Relaxed structures: HfTa3

Films of HfTa3 with (010) faces were cut to different thicknesses. Each has the bulk's composition, and bare surfaces. Indices refer to the conventional cell of the ordered crystal (Cmmm). On the cubic axes of the simpler crystal in which Hf and Ta aren't told apart, (010) is of the type {110}. The in-plane lattice was held at the bulk's, and all atoms relaxed.

The (010) surface of HfTa3 (Cmmm), 11.8 Å film, relaxed in PBEsol (Quantum ESPRESSO):
20
Lattice="3.2974 0 0 0 9.4621 0 0 0 22.4639" pbc="T T F"
Hf 1.649 0 6.152
Ta 1.649 4.731 6.649
Ta 0 2.442 6.745
Ta 0 7.02 6.745
Hf 0 0 8.65
Ta 1.649 2.442 8.933
Ta 0 4.731 8.886
Ta 1.649 7.02 8.933
Hf 1.649 0 11.232
Ta 0 2.438 11.232
Ta 1.649 4.731 11.232
Ta 0 7.025 11.232
Ta 1.649 2.442 13.531
Ta 1.649 7.02 13.531
Ta 0 4.731 13.578
Hf 0 0 13.814
Ta 0 2.442 15.719
Ta 0 7.02 15.719
Ta 1.649 4.731 15.815
Hf 1.649 0 16.311
